Relaxed structures: Ti3Te2Se

In Ti3Te2Se, every Ti atom was replaced by Zr or Hf. Each began in the structure of Ti3Te2Se, and the atoms and the lattice relaxed within its symmetry.

Ti3Te2Se (C2/m), relaxed in rev-vdW-DF2 (VASP):
{"group": "C2/m", "cell": {"a": 14.856, "b": 4.949, "c": 6.937, "beta": 90.32}, "sites": [["Se", "4i", 0.0845, 0, 0.253], ["Te", "4i", 0.0816, 0.5, 0.6956], ["Te", "4i", 0.2498, 0, 0.7009], ["Ti", "4i", 0.0798, 0, 0.8766], ["Ti", "4i", 0.0839, 0.5, 0.1109], ["Ti", "4i", 0.2475, 0, 0.1135]]}

Ti3Te2Se (C2/m), relaxed in BEEF-vdW (VASP):
{"group": "C2/m", "cell": {"a": 14.915, "b": 4.975, "c": 7.369, "beta": 90.31}, "sites": [["Se", "4i", 0.0846, 0, 0.238], ["Te", "4i", 0.0811, 0.5, 0.7081], ["Te", "4i", 0.2492, 0.5, 0.2862], ["Ti", "4i", 0.0804, 0, 0.8827], ["Ti", "4i", 0.0835, 0.5, 0.1015], ["Ti", "4i", 0.2479, 0, 0.1057]]}

Zr3Te2Se (C2/m), relaxed in rev-vdW-DF2 (VASP):
{"group": "C2/m", "cell": {"a": 15.831, "b": 5.272, "c": 6.765, "beta": 90.21}, "sites": [["Se", "4i", 0.0842, 0.5, 0.7237], ["Te", "4i", 0.0828, 0, 0.3227], ["Te", "4i", 0.2469, 0.5, 0.3184], ["Zr", "4i", 0.0786, 0.5, 0.1389], ["Zr", "4i", 0.0855, 0, 0.8622], ["Zr", "4i", 0.2484, 0.5, 0.8641]]}

Zr3Te2Se (C2/m), relaxed in BEEF-vdW (VASP):
{"group": "C2/m", "cell": {"a": 15.861, "b": 5.287, "c": 7.3, "beta": 90.21}, "sites": [["Se", "4i", 0.0846, 0, 0.2571], ["Te", "4i", 0.0821, 0.5, 0.6942], ["Te", "4i", 0.2489, 0, 0.6984], ["Zr", "4i", 0.0797, 0, 0.8705], ["Zr", "4i", 0.0843, 0.5, 0.1203], ["Zr", "4i", 0.2483, 0, 0.1217]]}

Hf3Te2Se (C2/m), relaxed in rev-vdW-DF2 (VASP) (doubtful: two programs disagree under rev-vdW-DF2):
{"group": "C2/m", "cell": {"a": 15.511, "b": 5.165, "c": 6.863, "beta": 90.17}, "sites": [["Hf", "4i", 0.0805, 0, 0.8686], ["Hf", "4i", 0.084, 0.5, 0.129], ["Hf", "4i", 0.2481, 0, 0.128], ["Se", "4i", 0.0834, 0, 0.2772], ["Te", "4i", 0.0827, 0.5, 0.6722], ["Te", "4i", 0.2478, 0, 0.6771]]}

Hf3Te2Se (C2/m), relaxed in BEEF-vdW (VASP):
{"group": "C2/m", "cell": {"a": 15.516, "b": 5.17, "c": 7.494, "beta": 90.32}, "sites": [["Hf", "4i", 0.0811, 0, 0.8791], ["Hf", "4i", 0.0838, 0.5, 0.1111], ["Hf", "4i", 0.2484, 0, 0.1134], ["Se", "4i", 0.0842, 0, 0.256], ["Te", "4i", 0.0813, 0.5, 0.6919], ["Te", "4i", 0.2498, 0.5, 0.3046]]}

Hf3Te2Se (C2/m), held on the lattice of Ti3Te2Se, relaxed in r2SCAN+D3(BJ) (VASP):
{"group": "C2/m", "cell": {"a": 14.834, "b": 4.941, "c": 6.945, "beta": 90.31}, "sites": [["Hf", "4i", 0.081, 0, 0.8704], ["Hf", "4i", 0.0839, 0.5, 0.1286], ["Hf", "4i", 0.2488, 0, 0.1263], ["Se", "4i", 0.0839, 0, 0.2783], ["Te", "4i", 0.0823, 0.5, 0.6686], ["Te", "4i", 0.2481, 0, 0.6738]]}

Hf3Te2Se (C2/m), held on the lattice of Ti3Te2Se, relaxed in rev-vdW-DF2 (VASP):
{"group": "C2/m", "cell": {"a": 14.856, "b": 4.949, "c": 6.937, "beta": 90.32}, "sites": [["Hf", "4i", 0.081, 0, 0.8703], ["Hf", "4i", 0.0839, 0.5, 0.1312], ["Hf", "4i", 0.2491, 0, 0.1276], ["Se", "4i", 0.0837, 0, 0.2827], ["Te", "4i", 0.0824, 0.5, 0.6628], ["Te", "4i", 0.2475, 0, 0.6693]]}

Hf3Te2Se (C2/m), held on the lattice of Ti3Te2Se, relaxed in BEEF-vdW (VASP):
{"group": "C2/m", "cell": {"a": 14.915, "b": 4.975, "c": 7.369, "beta": 90.31}, "sites": [["Hf", "4i", 0.0821, 0, 0.8774], ["Hf", "4i", 0.0842, 0.5, 0.1179], ["Hf", "4i", 0.2493, 0, 0.1198], ["Se", "4i", 0.0839, 0, 0.2682], ["Te", "4i", 0.081, 0.5, 0.6767], ["Te", "4i", 0.2496, 0, 0.6786]]}
